Relaxed structures: MgLa2SnO6

Films of MgLa2SnO6 with (11-20) faces were cut to different thicknesses. Each has the bulk's composition, and bare surfaces. The in-plane lattice was held at the bulk's, and all atoms relaxed.

MgLa2SnO6 (R-3), relaxed in HSE06 (VASP):
{"group": "R-3", "cell": {"a": 5.699, "c": 13.681}, "sites": [["La", "6c", 0, 0, 0.2504], ["Mg", "3a", 0, 0, 0], ["O", "18f", 0.0034, 0.4168, 0.2504], ["Sn", "3b", 0, 0, 0.5]]}

The (11-20) surface of MgLa2SnO6 (R-3), 5.7 Å film, relaxed in HSE06 (VASP):
20
Lattice="5.6235 0.0103 0 -0.1662 8.0045 0 0 0 18.2216" pbc="T T F"
O 4.481 0.156 6.587
O 0.83 4.083 6.86
La 0.028 2.028 7.614
La 5.355 5.901 7.59
Sn 2.96 0.035 7.816
O 2.454 2.007 7.928
Mg 2.492 4.039 7.964
O 2.948 6.005 7.955
O 0.883 7.808 8.364
O 4.395 3.807 8.655
O 3.957 0.211 9.567
O 1.68 4.204 9.858
O 0.275 2 10.294
O 5.238 6.017 10.266
Mg 0.07 7.973 10.257
Sn 5.392 3.983 10.406
La 2.701 1.98 10.608
La 2.831 6.121 10.631
O 1.732 7.929 11.362
O 3.871 3.861 11.634

The (11-20) surface of MgLa2SnO6 (R-3), 5.7 Å film, relaxed in PBEsol (VASP):
20
Lattice="5.6073 0 0 -0.1804 7.9915 0 0 0 18.2216" pbc="T T F"
O 4.521 0.134 6.588
O 0.784 4.059 6.865
La 5.343 5.876 7.629
La 0.008 2.017 7.656
Sn 2.958 0.024 7.784
O 2.45 2.003 7.901
Mg 2.473 4.021 7.928
O 2.926 5.975 7.929
O 0.874 7.793 8.411
O 4.354 3.792 8.678
O 3.966 0.204 9.544
O 1.659 4.194 9.811
O 0.263 1.993 10.321
O 5.214 6.012 10.293
Mg 0.06 7.966 10.294
Sn 5.363 3.972 10.438
La 2.705 1.979 10.566
La 2.797 6.111 10.593
O 1.749 7.928 11.357
O 3.8 3.862 11.634

The (11-20) surface of MgLa2SnO6 (R-3), 5.7 Å film, relaxed in r2SCAN (VASP):
20
Lattice="5.6325 0.0114 0 -0.165 8.0163 0 0 0 18.2216" pbc="T T F"
O 4.546 0.143 6.596
O 0.824 4.078 6.846
La 0.025 2.033 7.628
La 5.399 5.914 7.606
Sn 2.978 0.027 7.79
O 2.491 2.011 7.877
Mg 2.508 4.039 7.925
O 2.947 6.006 7.893
O 0.913 7.827 8.437
O 4.391 3.828 8.67
O 3.975 0.197 9.552
O 1.655 4.203 9.785
O 0.243 2.003 10.345
O 5.254 6.036 10.329
Mg 0.061 7.991 10.297
Sn 5.388 3.998 10.431
La 2.709 1.98 10.594
La 2.803 6.128 10.616
O 1.744 7.952 11.375
O 3.82 3.882 11.626

The (11-20) surface of MgLa2SnO6 (R-3), 8.5 Å film, relaxed in HSE06 (VASP):
30
Lattice="5.6235 0.0103 0 -0.1662 8.0045 0 0 0 21.0701" pbc="T T F"
O 4.634 0.075 6.66
O 0.769 4.122 6.768
O 2.506 1.989 7.531
La 0.067 2.057 7.548
La 5.441 5.931 7.699
Sn 2.995 0.042 7.765
Mg 2.55 3.996 7.751
O 2.967 5.988 7.885
O 0.976 7.879 8.569
O 4.429 3.682 8.79
O 3.891 0.278 9.549
O 1.652 4.052 9.516
O 5.196 6.012 10.278
Mg 0 0 10.535
Sn -0.083 4.002 10.535
La 2.743 5.971 10.486
La 2.715 2.044 10.584
O 0.261 2.003 10.792
O 1.567 7.737 11.521
O 3.805 3.962 11.555
O 1.028 4.333 12.28
O 4.482 0.135 12.501
O 2.49 2.026 13.185
Mg 2.907 4.019 13.319
Sn 2.462 7.972 13.305
La 0.016 2.083 13.372
O 2.951 6.026 13.539
La 5.39 5.958 13.522
O 4.688 3.893 14.302
O 0.823 7.94 14.41

The (11-20) surface of MgLa2SnO6 (R-3), 8.5 Å film, relaxed in PBEsol (VASP):
30
Lattice="5.6073 0 0 -0.1804 7.9915 0 0 0 21.0701" pbc="T T F"
O 4.658 0.036 6.669
O 0.741 4.109 6.789
O 2.504 1.984 7.465
La 0.06 2.044 7.568
Mg 2.542 3.976 7.735
La 5.424 5.919 7.722
Sn 2.985 0.04 7.754
O 2.926 5.966 7.905
O 0.951 7.9 8.61
O 4.39 3.652 8.791
O 3.883 0.284 9.548
O 1.657 4.012 9.512
O 5.181 6 10.242
Mg 0 0 10.535
Sn -0.09 3.996 10.535
La 2.717 5.955 10.477
La 2.71 2.037 10.593
O 0.246 1.992 10.828
O 1.544 7.707 11.522
O 3.77 3.98 11.558
O 1.037 4.339 12.279
O 4.476 0.091 12.46
O 2.5 2.026 13.165
La 0.003 2.072 13.348
Mg 2.885 4.016 13.335
Sn 2.442 7.952 13.317
La 5.367 5.947 13.502
O 2.923 6.007 13.606
O 4.686 3.883 14.281
O 0.769 7.955 14.401

The (11-20) surface of MgLa2SnO6 (R-3), 8.5 Å film, relaxed in r2SCAN (VASP):
30
Lattice="5.6325 0.0114 0 -0.165 8.0163 0 0 0 21.0701" pbc="T T F"
O 4.671 0.076 6.663
O 0.782 4.118 6.773
O 2.537 1.998 7.551
La 0.065 2.06 7.579
Mg 2.568 4.005 7.746
La 5.474 5.94 7.705
Sn 3.002 0.036 7.75
O 2.963 5.995 7.86
O 0.991 7.899 8.614
O 4.425 3.72 8.784
O 3.909 0.261 9.54
O 1.656 4.071 9.504
O 5.222 6.028 10.313
Mg 0 0 10.535
Sn -0.082 4.008 10.535
La 2.744 5.992 10.499
La 2.724 2.035 10.571
O 0.246 2 10.757
O 1.558 7.767 11.53
O 3.811 3.957 11.566
O 1.042 4.308 12.286
O 4.477 0.129 12.456
O 2.504 2.033 13.21
Mg 2.9 4.022 13.324
Sn 2.465 7.992 13.32
La -0.006 2.087 13.365
O 2.93 6.029 13.519
La 5.403 5.967 13.492
O 4.686 3.91 14.297
O 0.796 7.952 14.407

The (11-20) surface of MgLa2SnO6 (R-3), 11.4 Å film, relaxed in HSE06 (VASP):
40
Lattice="5.6235 0.0103 0 -0.1662 8.0045 0 0 0 23.9186" pbc="T T F"
O 4.629 0.062 6.649
O 0.73 4.131 6.786
O 2.486 1.994 7.442
La 0.043 2.056 7.541
Sn 2.98 0.063 7.749
La 5.427 5.959 7.691
Mg 2.52 3.992 7.752
O 2.928 5.999 7.886
O 0.972 7.928 8.597
O 4.38 3.631 8.83
O 3.893 0.312 9.515
O 1.644 4.02 9.531
O 5.224 6.002 10.181
Sn 5.514 4.013 10.543
La 2.748 5.995 10.466
Mg -0.136 7.988 10.508
La 2.728 2.08 10.594
O 0.241 1.999 10.837
O 3.786 4.046 11.621
O 1.592 7.657 11.635
O 0.97 4.355 12.284
O 4.4 7.976 12.298
O 2.487 2.008 13.082
La 0.001 1.927 13.325
Sn 2.838 0.005 13.376
Mg 2.699 4.024 13.411
La 5.438 6.027 13.452
O 2.962 6.02 13.737
O 4.459 3.705 14.403
O 0.919 7.992 14.387
O 3.972 0.387 15.089
O 1.59 4.084 15.321
O 5.258 6.023 16.032
Mg 0.209 0.016 16.166
Sn 5.372 3.954 16.169
La 2.759 6.063 16.227
La 2.686 1.952 16.378
O 0.242 2.014 16.477
O 1.832 7.881 17.133
O 3.723 3.956 17.27

The (11-20) surface of MgLa2SnO6 (R-3), 11.4 Å film, relaxed in PBEsol (VASP):
40
Lattice="5.6073 0 0 -0.1804 7.9915 0 0 0 23.9186" pbc="T T F"
O 4.657 0.036 6.662
O 0.71 4.109 6.809
O 2.485 1.987 7.419
La 0.039 2.042 7.577
Sn 2.979 0.054 7.745
Mg 2.517 3.973 7.744
La 5.416 5.937 7.714
O 2.903 5.972 7.897
O 0.955 7.922 8.633
O 4.343 3.61 8.833
O 3.89 0.31 9.525
O 1.642 4 9.53
O 5.197 5.99 10.172
Sn 5.488 3.996 10.549
La 2.727 5.977 10.465
Mg -0.142 7.975 10.509
La 2.717 2.071 10.592
O 0.237 1.988 10.85
O 3.751 4.045 11.626
O 1.571 7.634 11.628
O 0.962 4.353 12.29
O 4.39 7.942 12.293
O 2.476 2.008 13.068
La -0.004 1.925 13.327
Sn 2.832 0 13.37
Mg 2.675 4.012 13.41
La 5.414 6.01 13.453
O 2.943 5.997 13.747
O 4.43 3.686 14.393
O 0.891 7.988 14.389
O 3.978 0.385 15.086
O 1.578 4.065 15.286
O 5.237 6.015 16.022
Mg 0.197 0.022 16.175
Sn 5.342 3.942 16.174
La 2.724 6.05 16.205
La 2.674 1.954 16.341
O 0.229 2.009 16.5
O 1.823 7.878 17.11
O 3.663 3.959 17.256

The (11-20) surface of MgLa2SnO6 (R-3), 11.4 Å film, relaxed in r2SCAN (VASP):
40
Lattice="5.6325 0.0114 0 -0.165 8.0163 0 0 0 23.9186" pbc="T T F"
O 4.666 0.048 6.655
O 0.743 4.117 6.793
O 2.516 1.993 7.461
La 0.041 2.046 7.569
Sn 2.991 0.047 7.741
Mg 2.538 3.991 7.75
La 5.462 5.955 7.703
O 2.921 5.997 7.873
O 0.99 7.934 8.637
O 4.377 3.662 8.825
O 3.919 0.302 9.509
O 1.645 4.03 9.52
O 5.239 6.016 10.217
Sn 5.523 4.016 10.544
La 2.746 6 10.482
Mg -0.132 8.001 10.509
La 2.734 2.066 10.584
O 0.242 1.996 10.813
O 3.796 4.033 11.634
O 1.586 7.682 11.636
O 0.983 4.348 12.283
O 4.406 8.009 12.285
O 2.492 2.017 13.106
La -0.001 1.948 13.335
Sn 2.843 0.009 13.374
Mg 2.701 4.03 13.409
La 5.456 6.041 13.437
O 2.962 6.025 13.702
O 4.447 3.723 14.41
O 0.924 8 14.398
O 3.989 0.363 15.094
O 1.579 4.096 15.281
O 5.28 6.045 16.045
Mg 0.196 0.023 16.169
Sn 5.376 3.978 16.178
La 2.739 6.086 16.215
La 2.693 1.968 16.349
O 0.218 2.021 16.458
O 1.826 7.913 17.126
O 3.701 3.977 17.263
